Relaxed structures: HfPd4Te5Se5

One point defect at a time was put into HfPd4Te5Se5: Se vacancy (site 1 of 5); Te vacancy (site 3 of 5). The perfect cell has 45 atoms. Its lattice was held, and the atoms relaxed.

HfPd4Te5Se5 (P3m1), relaxed in rev-vdW-DF2 (Quantum ESPRESSO):
{"group": "P3m1", "cell": {"a": 3.897, "c": 26.685}, "sites": [["Hf", "1a", 0, 0, 0.1903], ["Pd", "1a", 0, 0, 0.4245], ["Pd", "1a", 0, 0, 0.6124], ["Pd", "1a", 0, 0, 0.7999], ["Pd", "1a", 0, 0, 0.9753], ["Se", "1b", "1/3", "2/3", 0.5653], ["Se", "1b", "1/3", "2/3", 0.9288], ["Se", "1c", "2/3", "1/3", 0.0208], ["Se", "1c", "2/3", "1/3", 0.6599], ["Se", "1c", "2/3", "1/3", 0.8474], ["Te", "1b", "1/3", "2/3", 0.1233], ["Te", "1b", "1/3", "2/3", 0.3693], ["Te", "1b", "1/3", "2/3", 0.7452], ["Te", "1c", "2/3", "1/3", 0.2575], ["Te", "1c", "2/3", "1/3", 0.4802]]}

A neutral Se vacancy (site 1 of 5) in HfPd4Te5Se5 (P3m1), 45-atom cell, relaxed in r2SCAN+rVV10 (VASP):
{"group": "P31m", "cell": {"a": 6.724, "c": 26.976}, "sites": [["Hf", "3c", 0, 0.6664, 0.8124], ["Pd", "3c", 0, 0.6646, 0.3862], ["Pd", "3c", 0, 0.6648, 0.2009], ["Pd", "3c", 0, 0.6664, 0.5716], ["Pd", "3c", 0, 0.6666, 0.0279], ["Se", "1a", 0, 0, 0.144], ["Se", "1a", 0, 0, 0.3369], ["Se", "2b", "1/3", "2/3", 0.156], ["Se", "2b", "1/3", "2/3", 0.3404], ["Se", "2b", "1/3", "2/3", 0.9857], ["Se", "3c", 0, 0.3035, 0.072], ["Se", "3c", 0, 0.3291, 0.4324], ["Te", "1a", 0, 0, 0.5169], ["Te", "1a", 0, 0, 0.746], ["Te", "2b", "1/3", "2/3", 0.5183], ["Te", "2b", "1/3", "2/3", 0.7462], ["Te", "3c", 0, 0.3246, 0.2535], ["Te", "3c", 0, 0.3328, 0.6257], ["Te", "3c", 0, 0.3332, 0.8786]]}

A neutral Se vacancy (site 1 of 5) in HfPd4Te5Se5 (P3m1), 45-atom cell, relaxed in rev-vdW-DF2 (Quantum ESPRESSO):
{"group": "P31m", "cell": {"a": 6.751, "c": 26.685}, "sites": [["Hf", "3c", 0, 0.6665, 0.8111], ["Pd", "3c", 0, 0.6644, 0.1997], ["Pd", "3c", 0, 0.6649, 0.3871], ["Pd", "3c", 0, 0.6665, 0.5749], ["Pd", "3c", 0, 0.6677, 0.0254], ["Se", "1a", 0, 0, 0.1437], ["Se", "1a", 0, 0, 0.3376], ["Se", "2b", "1/3", "2/3", 0.1538], ["Se", "2b", "1/3", "2/3", 0.3402], ["Se", "2b", "1/3", "2/3", 0.9825], ["Se", "3c", 0, 0.3049, 0.0707], ["Se", "3c", 0, 0.3301, 0.4343], ["Te", "1a", 0, 0, 0.5184], ["Te", "1a", 0, 0, 0.7437], ["Te", "2b", "1/3", "2/3", 0.5195], ["Te", "2b", "1/3", "2/3", 0.7439], ["Te", "3c", 0, 0.3255, 0.2544], ["Te", "3c", 0, 0.3329, 0.6303], ["Te", "3c", 0, 0.3337, 0.8782]]}

A neutral Te vacancy (site 3 of 5) in HfPd4Te5Se5 (P3m1), 45-atom cell, relaxed in r2SCAN+rVV10 (VASP):
{"group": "P31m", "cell": {"a": 6.724, "c": 26.976}, "sites": [["Hf", "3c", 0, 0.3337, 0.8078], ["Pd", "3c", 0, 0.3282, 0.5735], ["Pd", "3c", 0, 0.3336, 0.202], ["Pd", "3c", 0, 0.3337, 0.0268], ["Pd", "3c", 0, 0.3346, 0.3872], ["Se", "1a", 0, 0, 0.0727], ["Se", "1a", 0, 0, 0.4402], ["Se", "2b", "1/3", "2/3", 0.072], ["Se", "2b", "1/3", "2/3", 0.4317], ["Se", "3c", 0, 0.6672, 0.9817], ["Se", "3c", 0, 0.6684, 0.1551], ["Se", "3c", 0, 0.6754, 0.3409], ["Te", "1a", 0, 0, 0.2563], ["Te", "1a", 0, 0, 0.8739], ["Te", "2b", "1/3", "2/3", 0.2539], ["Te", "2b", "1/3", "2/3", 0.6258], ["Te", "2b", "1/3", "2/3", 0.8739], ["Te", "3c", 0, 0.6669, 0.7415], ["Te", "3c", 0, 0.6805, 0.5207]]}

A neutral Te vacancy (site 3 of 5) in HfPd4Te5Se5 (P3m1), 45-atom cell, relaxed in rev-vdW-DF2 (Quantum ESPRESSO):
{"group": "P31m", "cell": {"a": 6.751, "c": 26.685}, "sites": [["Hf", "3c", 0, 0.3338, 0.8082], ["Pd", "3c", 0, 0.327, 0.5765], ["Pd", "3c", 0, 0.3334, 0.2003], ["Pd", "3c", 0, 0.3335, 0.0246], ["Pd", "3c", 0, 0.3345, 0.3879], ["Se", "1a", 0, 0, 0.0714], ["Se", "1a", 0, 0, 0.4402], ["Se", "2b", "1/3", "2/3", 0.0709], ["Se", "2b", "1/3", "2/3", 0.4337], ["Se", "3c", 0, 0.6671, 0.979], ["Se", "3c", 0, 0.6677, 0.1527], ["Se", "3c", 0, 0.6732, 0.3407], ["Te", "1a", 0, 0, 0.256], ["Te", "1a", 0, 0, 0.8754], ["Te", "2b", "1/3", "2/3", 0.2545], ["Te", "2b", "1/3", "2/3", 0.6299], ["Te", "2b", "1/3", "2/3", 0.8754], ["Te", "3c", 0, 0.6664, 0.741], ["Te", "3c", 0, 0.6777, 0.5216]]}
